Relaxed structures: CaScCuSe3

Films of CaScCuSe3 were cut with (001) or (010) faces. Each has the bulk's composition, and bare surfaces. Indices refer to the conventional cell of the ordered crystal (P21/m). The in-plane lattice was held at the bulk's, and all atoms relaxed.

The (001) surface of CaScCuSe3 (P21/m), 16.9 Å film, relaxed in HSE06:
24
Lattice="7.9643 0 0 0 3.9021 0 0 0 27.6693" pbc="T T F"
Se 3.07 0.976 6.438
Se 6.747 0.976 6.366
Sc 4.875 2.927 6.854
Ca 0.984 2.927 7.372
Cu 6.415 0.976 8.78
Se 4.963 2.927 9.438
Se 0.812 0.976 9.715
Cu 7.356 2.927 10.281
Ca 4.782 0.976 11.739
Sc 0.781 0.976 12.399
Se 2.67 2.927 12.516
Se 6.88 2.927 12.687
Se 4.719 0.976 14.983
Se 0.965 0.976 15.153
Sc 2.853 2.927 15.271
Ca 6.817 2.927 15.93
Cu 4.243 0.976 17.389
Se 2.822 2.927 17.954
Se 6.636 0.976 18.231
Cu 5.184 2.927 18.89
Ca 2.651 0.976 20.298
Sc 6.724 0.976 20.815
Se 0.565 2.927 21.231
Se 4.852 2.927 21.303

The (001) surface of CaScCuSe3 (P21/m), 16.9 Å film, relaxed in PBEsol:
24
Lattice="7.8254 0 0 0 3.8453 0 0 0 27.6693" pbc="T T F"
Se 6.681 0.961 6.449
Se 3.019 0.961 6.521
Sc 4.816 2.884 6.919
Ca 0.973 2.884 7.444
Cu 6.325 0.961 8.833
Se 4.881 2.884 9.481
Se 0.827 0.961 9.753
Cu 7.236 2.884 10.333
Ca 4.7 0.961 11.747
Sc 0.76 0.961 12.41
Se 2.635 2.884 12.518
Se 6.729 2.884 12.699
Se 4.667 0.961 14.971
Se 0.936 0.961 15.151
Sc 2.811 2.884 15.26
Ca 6.697 2.884 15.923
Cu 4.161 0.961 17.336
Se 2.744 2.884 17.916
Se 6.515 0.961 18.188
Cu 5.072 2.884 18.836
Ca 2.598 0.961 20.226
Sc 6.58 0.961 20.75
Se 0.552 2.884 21.149
Se 4.716 2.884 21.22

The (001) surface of CaScCuSe3 (P21/m), 16.9 Å film, relaxed in r2SCAN:
24
Lattice="7.9522 0 0 0 3.891 0 0 0 27.6693" pbc="T T F"
Se 3.051 0.973 6.445
Se 6.744 0.973 6.391
Sc 4.863 2.918 6.857
Ca 0.974 2.918 7.366
Cu 6.412 0.973 8.792
Se 4.959 2.918 9.438
Se 0.802 0.973 9.71
Cu 7.332 2.918 10.268
Ca 4.772 0.973 11.744
Sc 0.78 0.973 12.39
Se 2.672 2.918 12.51
Se 6.863 2.918 12.663
Se 4.719 0.973 15.006
Se 0.957 0.973 15.159
Sc 2.849 2.918 15.279
Ca 6.81 2.918 15.926
Cu 4.25 0.973 17.402
Se 2.827 2.918 17.959
Se 6.622 0.973 18.231
Cu 5.169 2.918 18.877
Ca 2.655 0.973 20.304
Sc 6.719 0.973 20.813
Se 0.578 2.918 21.224
Se 4.837 2.918 21.279

The (001) surface of CaScCuSe3 (P21/m), 16.9 Å film, relaxed in r2SCAN+D3(BJ):
24
Lattice="7.8796 0 0 0 3.8675 0 0 0 27.6693" pbc="T T F"
Se 6.707 0.967 6.427
Se 3.025 0.967 6.468
Sc 4.83 2.901 6.884
Ca 0.98 2.901 7.412
Cu 6.358 0.967 8.826
Se 4.898 2.901 9.461
Se 0.82 0.967 9.739
Cu 7.27 2.901 10.299
Ca 4.722 0.967 11.749
Sc 0.767 0.967 12.406
Se 2.65 2.901 12.513
Se 6.785 2.901 12.681
Se 4.691 0.967 14.989
Se 0.946 0.967 15.156
Sc 2.829 2.901 15.263
Ca 6.753 2.901 15.92
Cu 4.206 0.967 17.37
Se 2.776 2.901 17.931
Se 6.578 0.967 18.208
Cu 5.118 2.901 18.843
Ca 2.616 0.967 20.257
Sc 6.646 0.967 20.786
Se 0.571 2.901 21.201
Se 4.769 2.901 21.242

The (010) surface of CaScCuSe3 (P21/m), 7.7 Å film, relaxed in HSE06:
24
Lattice="8.8298 -0.011 0 -1.9352 7.7256 0 0 0 18.7679" pbc="T T F"
Se 1.505 6.824 5.697
Se 7.418 0.708 6.318
Se 6.386 4.427 6.302
Cu 5.085 0.524 6.642
Ca 1.599 1.164 6.72
Sc -0.118 5.258 6.881
Sc 6.747 2.504 8.071
Ca 5.195 6.209 8.184
Se 0.6 3.346 8.391
Cu 1.784 7.1 8.445
Se 4.099 1.912 8.473
Se -0.656 6.922 8.735
Se 7.551 0.792 10.033
Cu 5.111 0.615 10.323
Se 2.796 5.803 10.294
Se 6.295 4.369 10.377
Ca 1.699 1.505 10.584
Sc 0.148 5.21 10.697
Sc 7.012 2.457 11.886
Ca 5.295 6.551 12.048
Cu 1.81 7.191 12.126
Se -0.523 7.006 12.45
Se 0.508 3.288 12.466
Se 5.389 0.891 13.071

The (010) surface of CaScCuSe3 (P21/m), 7.7 Å film, relaxed in PBEsol:
24
Lattice="8.737 0 0 -1.9053 7.5899 0 0 0 18.7679" pbc="T T F"
Se 1.619 6.693 5.825
Se 7.35 0.711 6.333
Se 6.35 4.374 6.311
Cu 5.068 0.566 6.795
Ca 1.619 1.157 6.757
Sc -0.079 5.165 6.941
Sc 6.684 2.486 8.101
Ca 5.097 6.099 8.163
Se 0.618 3.269 8.445
Se 4.046 1.935 8.504
Cu 1.767 6.973 8.483
Se -0.646 6.835 8.758
Se 7.477 0.755 10.01
Cu 5.065 0.617 10.285
Se 6.213 4.321 10.323
Se 2.786 5.655 10.264
Ca 1.735 1.491 10.605
Sc 0.148 5.103 10.667
Sc 6.911 2.425 11.827
Ca 5.212 6.433 12.011
Cu 1.763 7.024 11.973
Se -0.518 6.879 12.435
Se 0.482 3.216 12.457
Se 5.212 0.897 12.943

The (010) surface of CaScCuSe3 (P21/m), 7.7 Å film, relaxed in r2SCAN:
24
Lattice="8.8344 0.0016 0 -1.9253 7.7156 0 0 0 18.7679" pbc="T T F"
Se 1.594 6.81 5.752
Se 7.411 0.714 6.305
Se 6.432 4.451 6.295
Cu 5.111 0.525 6.739
Ca 1.62 1.166 6.723
Sc -0.072 5.249 6.903
Sc 6.758 2.515 8.061
Ca 5.2 6.21 8.169
Se 0.616 3.322 8.403
Se 4.11 1.932 8.478
Cu 1.811 7.098 8.468
Se -0.623 6.93 8.738
Se 7.532 0.787 10.03
Cu 5.098 0.619 10.3
Se 2.8 5.785 10.29
Se 6.293 4.396 10.365
Ca 1.709 1.507 10.599
Sc 0.151 5.202 10.707
Sc 6.981 2.468 11.865
Ca 5.289 6.551 12.045
Cu 1.798 7.192 12.029
Se 0.477 3.266 12.473
Se -0.502 7.003 12.463
Se 5.315 0.907 13.016

The (010) surface of CaScCuSe3 (P21/m), 7.7 Å film, relaxed in r2SCAN+D3(BJ):
24
Lattice="8.7541 -0.0004 0 -1.9095 7.6448 0 0 0 18.7679" pbc="T T F"
Se 1.59 6.737 5.743
Se 7.358 0.702 6.316
Se 6.336 4.399 6.295
Cu 5.061 0.531 6.745
Ca 1.606 1.169 6.712
Sc -0.091 5.202 6.89
Sc 6.698 2.493 8.08
Ca 5.121 6.139 8.182
Se 0.619 3.303 8.407
Se 4.058 1.932 8.482
Cu 1.793 7.027 8.476
Se -0.628 6.873 8.729
Se 7.473 0.771 10.039
Cu 5.051 0.618 10.292
Se 2.787 5.712 10.286
Se 6.226 4.341 10.361
Ca 1.724 1.505 10.586
Sc 0.147 5.151 10.688
Sc 6.936 2.443 11.878
Cu 1.784 7.113 12.023
Ca 5.239 6.475 12.056
Se 0.509 3.246 12.473
Se -0.513 6.942 12.452
Se 5.254 0.907 13.025
